Relaxed structures: GaAlPSb

In GaAlPSb, a fraction x of the Ga atoms was replaced by In. Every composition used one cell of 8 atoms with 2 of these sites, and the atoms and the lattice relaxed.

GaAlPSb (Cm), relaxed in r2SCAN (VASP):
{"group": "Cm", "cell": {"a": 15.178, "b": 4.093, "c": 7.094, "beta": 117.39}, "sites": [["Al", "2a", 0.2476, 0.5, 0.0644], ["Al", "2a", 0.4885, 0, 0.1324], ["Ga", "2a", 0.0107, 0, 0.6982], ["Ga", "2a", 0.2514, 0, 0.6019], ["P", "2a", 0.0674, 0.5, 0.9042], ["P", "2a", 0.3078, 0, 0.9736], ["Sb", "2a", 0.0586, 0, 0.389], ["Sb", "2a", 0.3178, 0.5, 0.4862]]}

InGaAl2P2Sb2 (Cm), relaxed in PBEsol (VASP):
{"group": "Cm", "cell": {"a": 15.407, "b": 4.15, "c": 7.206, "beta": 117.4}, "sites": [["Al", "2a", 0.2481, 0.5, 0.0679], ["Al", "2a", 0.4856, 0, 0.1277], ["Ga", "2a", 0.0145, 0, 0.7023], ["In", "2a", 0.2493, 0, 0.5987], ["P", "2a", 0.0684, 0.5, 0.9061], ["P", "2a", 0.3083, 0, 0.9885], ["Sb", "2a", 0.05, 0, 0.3776], ["Sb", "2a", 0.3254, 0.5, 0.481]]}

InAlPSb (Cm), relaxed in r2SCAN (VASP):
{"group": "Cm", "cell": {"a": 15.576, "b": 4.252, "c": 7.364, "beta": 116.9}, "sites": [["Al", "2a", 0.2505, 0.5, 0.0712], ["Al", "2a", 0.4866, 0, 0.1292], ["In", "2a", 0.0147, 0, 0.703], ["In", "2a", 0.2473, 0, 0.5983], ["P", "2a", 0.0745, 0.5, 0.9246], ["P", "2a", 0.3091, 0, 0.986], ["Sb", "2a", 0.0498, 0, 0.3635], ["Sb", "2a", 0.3172, 0.5, 0.4741]]}

InAlPSb (Cm), relaxed in PBEsol (VASP):
{"group": "Cm", "cell": {"a": 15.516, "b": 4.242, "c": 7.328, "beta": 116.91}, "sites": [["Al", "2a", 0.014, 0.5, 0.8724], ["Al", "2a", 0.2485, 0, 0.9288], ["In", "2a", 0.2535, 0.5, 0.4033], ["In", "2a", 0.4846, 0.5, 0.2945], ["P", "2a", 0.1913, 0.5, 0.0152], ["P", "2a", 0.4248, 0, 0.0744], ["Sb", "2a", 0.1822, 0, 0.5247], ["Sb", "2a", 0.4513, 0.5, 0.6368]]}
